Relaxed structures: LiAgAlInS4

Shear strain was applied to LiAgAlInS4 between [001] and [100]. The strain is the decrease of the right angle between them, in hundredths of a radian. Indices refer to the conventional cell of the ordered crystal (I-4). Only the atoms relaxed in the strained cells.

LiAgAlInS4 (I-4), +0.75% shear strain between [001] and [100], relaxed in HSE06:
8
Lattice="5.3733 -2.845 2.8656 5.3944 2.8861 -2.8656 -5.3733 2.845 2.8656" pbc="T T T"
S 6.765 1.607 -1.307
In 5.384 0.023 -0.002
Ag 2.702 2.88 -0.009
S -1.364 1.547 1.288
S 4.008 1.327 1.583
Al 2.692 0.009 2.865
Li 5.394 2.881 2.861
S 1.38 1.291 4.183

LiAgAlInS4 (I-4), +0.75% shear strain between [001] and [100], relaxed in PBEsol:
8
Lattice="5.3907 -2.8017 2.8219 5.4118 2.8422 -2.8219 -5.3907 2.8017 2.8219" pbc="T T T"
S 6.797 1.573 -1.326
Ag 2.711 2.837 -0.008
S -1.379 1.483 1.279
S 4.01 1.345 1.549
Al 2.701 0.008 2.822
In 0.011 2.824 2.819
Li 5.412 2.837 2.815
S 1.396 1.283 4.159

LiAgAlInS4 (I-4), +0.75% shear strain between [001] and [100], relaxed in r2SCAN:
8
Lattice="5.3678 -2.8404 2.8609 5.3889 2.8815 -2.8609 -5.3678 2.8404 2.8609" pbc="T T T"
S 6.762 1.605 -1.314
In 5.378 0.023 -0.003
Ag 2.7 2.876 -0.009
S -1.367 1.535 1.286
S 3.999 1.333 1.582
Al 2.689 0.009 2.861
Li 5.389 2.876 2.855
S 1.383 1.289 4.186

LiAgAlInS4 (I-4), +1.5% shear strain between [001] and [100], relaxed in HSE06:
8
Lattice="5.3628 -2.8244 2.8656 5.405 2.9067 -2.8656 -5.3628 2.8244 2.8656" pbc="T T T"
S 6.77 1.633 -1.302
In 5.384 0.047 -0.005
Ag 2.713 2.895 -0.019
S -1.352 1.541 1.292
S 4.007 1.341 1.587
Al 2.692 0.017 2.865
Li 5.405 2.897 2.856
S 1.385 1.297 4.188

LiAgAlInS4 (I-4), +1.5% shear strain between [001] and [100], relaxed in PBEsol:
8
Lattice="5.3801 -2.7814 2.8219 5.4224 2.8624 -2.8219 -5.3801 2.7814 2.8219" pbc="T T T"
S 6.802 1.6 -1.32
Ag 2.722 2.851 -0.016
S -1.368 1.476 1.283
S 4.009 1.358 1.553
Al 2.701 0.017 2.823
In 0.021 2.827 2.816
Li 5.423 2.852 2.807
S 1.402 1.29 4.165

LiAgAlInS4 (I-4), +1.5% shear strain between [001] and [100], relaxed in r2SCAN:
8
Lattice="5.3573 -2.8199 2.8609 5.3994 2.902 -2.8609 -5.3573 2.8199 2.8609" pbc="T T T"
S 6.768 1.631 -1.308
In 5.378 0.046 -0.005
Ag 2.711 2.891 -0.018
S -1.355 1.529 1.289
S 3.998 1.347 1.585
Li 5.4 2.892 2.85
Al 2.689 0.017 2.861
S 1.388 1.295 4.191

LiAgAlInS4 (I-4), +2.25% shear strain between [001] and [100], relaxed in HSE06:
8
Lattice="5.3522 -2.8039 2.8656 5.4155 2.9273 -2.8656 -5.3522 2.8039 2.8656" pbc="T T T"
S 6.776 1.659 -1.297
In 5.384 0.07 -0.007
Ag 2.724 2.909 -0.029
S -1.341 1.535 1.295
S 4.006 1.355 1.59
Al 2.692 0.026 2.865
Li 5.416 2.913 2.851
S 1.39 1.303 4.193

LiAgAlInS4 (I-4), +2.25% shear strain between [001] and [100], relaxed in PBEsol:
8
Lattice="5.3695 -2.7612 2.8219 5.433 2.8827 -2.8219 -5.3695 2.7612 2.8219" pbc="T T T"
S 6.807 1.627 -1.315
Ag 2.733 2.867 -0.025
S -1.357 1.469 1.286
S 4.008 1.372 1.556
Al 2.7 0.025 2.824
In 0.031 2.829 2.813
Li 5.434 2.867 2.8
S 1.407 1.297 4.171

LiAgAlInS4 (I-4), +2.25% shear strain between [001] and [100], relaxed in r2SCAN:
8
Lattice="5.3467 -2.7993 2.8609 5.4099 2.9226 -2.8609 -5.3467 2.7993 2.8609" pbc="T T T"
S 6.775 1.658 -1.303
In 5.378 0.071 -0.007
Ag 2.721 2.905 -0.03
S -1.344 1.523 1.293
S 3.997 1.362 1.589
Li 5.41 2.907 2.845
Al 2.689 0.026 2.861
S 1.392 1.301 4.196
